Relaxed structures: Cs2O

Films of Cs2O with (11-20) faces were cut to different thicknesses. Each has the bulk's composition, and bare surfaces. The in-plane lattice was held at the bulk's, and all atoms relaxed.

Cs2O (R-3m), relaxed in LDA (SIESTA) (doubtful: it relaxed to a cell whose proportions differ from the given one's by over 8%):
{"group": "R-3m", "cell": {"a": 3.983, "c": 19.401}, "sites": [["Cs", "6c", 0, 0, 0.2552], ["O", "3a", 0, 0, 0]]}

The (11-20) surface of Cs2O (R-3m), 4.3 Å film, relaxed in PBE (VASP):
6
Lattice="7.8707 0.0003 0 -2.31 7.0144 0 0 0 15.1318" pbc="T T F"
Cs 0.723 2.176 6.203
Cs 4.838 4.839 6.203
O 0 0 7.568
O -1.155 3.507 7.564
Cs 5.993 1.332 8.929
Cs -0.432 5.683 8.929

The (11-20) surface of Cs2O (R-3m), 4.3 Å film, relaxed in LDA (SIESTA):
6
Lattice="6.8614 -0.1616 0 -2.1581 6.553 0 0 0 15.1318" pbc="T T F"
Cs 0.749 2.037 6.242
Cs 3.954 4.354 6.242
O -1.079 3.277 7.548
O 0 0 7.583
Cs 5.033 1.078 8.889
Cs -0.33 5.314 8.889

The (11-20) surface of Cs2O (R-3m), 6.4 Å film, relaxed in PBE (VASP):
9
Lattice="7.8707 0.0003 0 -2.31 7.0144 0 0 0 17.2637" pbc="T T F"
Cs 0.749 1.827 6.386
Cs 4.812 5.188 6.386
O -1.155 3.507 6.796
O 0 0 8.632
Cs 5.538 1.723 8.632
Cs 0.022 5.292 8.632
O -1.155 3.507 10.468
Cs 0.749 1.827 10.878
Cs 4.812 5.188 10.878

The (11-20) surface of Cs2O (R-3m), 6.4 Å film, relaxed in LDA (SIESTA):
9
Lattice="6.8614 -0.1616 0 -2.1581 6.553 0 0 0 17.2637" pbc="T T F"
Cs 0.811 1.7 6.565
Cs 3.892 4.692 6.565
O -1.079 3.277 6.942
O 0 0 8.632
Cs 4.583 1.464 8.632
Cs 0.12 4.927 8.632
O -1.079 3.277 10.322
Cs 0.811 1.7 10.699
Cs 3.892 4.692 10.699

The (11-20) surface of Cs2O (R-3m), 8.5 Å film, relaxed in PBE (VASP):
12
Lattice="7.8707 0.0003 0 -2.31 7.0144 0 0 0 19.3955" pbc="T T F"
Cs 0.692 1.878 6.251
Cs 4.869 5.136 6.251
O -1.155 3.507 7.14
O 0 0 8.176
Cs 5.653 1.661 8.825
Cs -0.093 5.354 8.825
Cs 1.062 1.847 10.571
Cs 4.498 5.168 10.571
O -1.155 3.507 11.22
O 0 0 12.256
Cs 6.024 1.629 13.145
Cs -0.463 5.386 13.145

The (11-20) surface of Cs2O (R-3m), 8.5 Å film, relaxed in LDA (SIESTA):
12
Lattice="6.8614 -0.1616 0 -2.1581 6.553 0 0 0 19.3955" pbc="T T F"
Cs 0.747 1.822 6.501
Cs 3.956 4.569 6.501
O -1.079 3.277 7.476
O 0 0 8.243
Cs 4.733 1.332 9.017
Cs -0.03 5.06 9.017
Cs 1.05 1.783 10.379
Cs 3.654 4.608 10.379
O -1.079 3.277 11.152
O 0 0 11.919
Cs 5.035 1.293 12.894
Cs -0.332 5.098 12.894

The (11-20) surface of Cs2O (R-3m), 10.7 Å film, relaxed in PBE (VASP):
15
Lattice="7.8707 0.0003 0 -2.31 7.0144 0 0 0 21.5274" pbc="T T F"
Cs 0.748 1.821 6.327
Cs 4.813 5.194 6.327
O -1.155 3.507 6.873
O 0 0 8.442
Cs 5.582 1.773 8.68
Cs -0.021 5.242 8.68
Cs 0.972 1.678 10.764
O -1.155 3.507 10.764
Cs 4.589 5.337 10.764
Cs 5.582 1.773 12.847
Cs -0.021 5.242 12.847
O 0 0 13.085
O -1.155 3.507 14.655
Cs 0.748 1.821 15.201
Cs 4.813 5.194 15.201

The (11-20) surface of Cs2O (R-3m), 10.7 Å film, relaxed in LDA (SIESTA):
15
Lattice="6.8614 -0.1616 0 -2.1581 6.553 0 0 0 21.5274" pbc="T T F"
Cs 0.834 1.721 6.672
Cs 3.87 4.671 6.672
O -1.079 3.277 7.156
O 0 0 8.62
Cs 4.629 1.482 8.83
Cs 0.075 4.91 8.83
Cs 1.001 1.572 10.764
O -1.079 3.277 10.764
Cs 3.702 4.82 10.764
Cs 4.629 1.482 12.698
Cs 0.075 4.91 12.698
O 0 0 12.907
O -1.079 3.277 14.371
Cs 0.834 1.721 14.855
Cs 3.87 4.671 14.855
